Relaxed structures: HfSnS4

In HfSnS4 at 1 GPa, every Sn atom was replaced by Ge or W. Each began in the structure of HfSnS4, and the atoms and the lattice relaxed at 1 GPa within its symmetry.

HfGeS4 (Cmmm), at 1 GPa, relaxed in PBE (VASP):
{"group": "Cmmm", "cell": {"a": 8.29, "b": 8.5, "c": 3.603}, "sites": [["Ge", "2c", 0, 0.5, 0.5], ["Hf", "2a", 0, 0, 0], ["S", "4g", 0.1891, 0.5, 0], ["S", "4j", 0, 0.2013, 0.5]]}

HfWS4 (Cmmm), at 1 GPa, relaxed in PBE (VASP):
{"group": "Cmmm", "cell": {"a": 8.445, "b": 8.555, "c": 3.408}, "sites": [["Hf", "2a", 0, 0, 0], ["S", "4h", 0.212, 0, 0.5], ["S", "4i", 0, 0.3032, 0], ["W", "2c", 0, 0.5, 0.5]]}
